Relaxed structures: Mn4Fe3Ni

In Mn4Fe3Ni, every Ni atom was replaced by Pd or Pt. Each began in the structure of Mn4Fe3Ni, and the atoms and the lattice relaxed within its symmetry.

Mn4Fe3Pt (Fmmm), held on the lattice of Mn4Fe3Ni, spin-polarized, relaxed in PBEsol (Quantum ESPRESSO):
{"group": "Fmmm", "cell": {"a": 5.48, "b": 7.869, "c": 7.992}, "sites": [["Fe", "4a", 0, 0, 0], ["Fe", "8e", 0.25, 0.25, 0], ["Mn", "8c", 0, 0.25, 0.25], ["Mn", "8d", 0.25, 0, 0.25], ["Pt", "4b", 0, 0, 0.5]]}
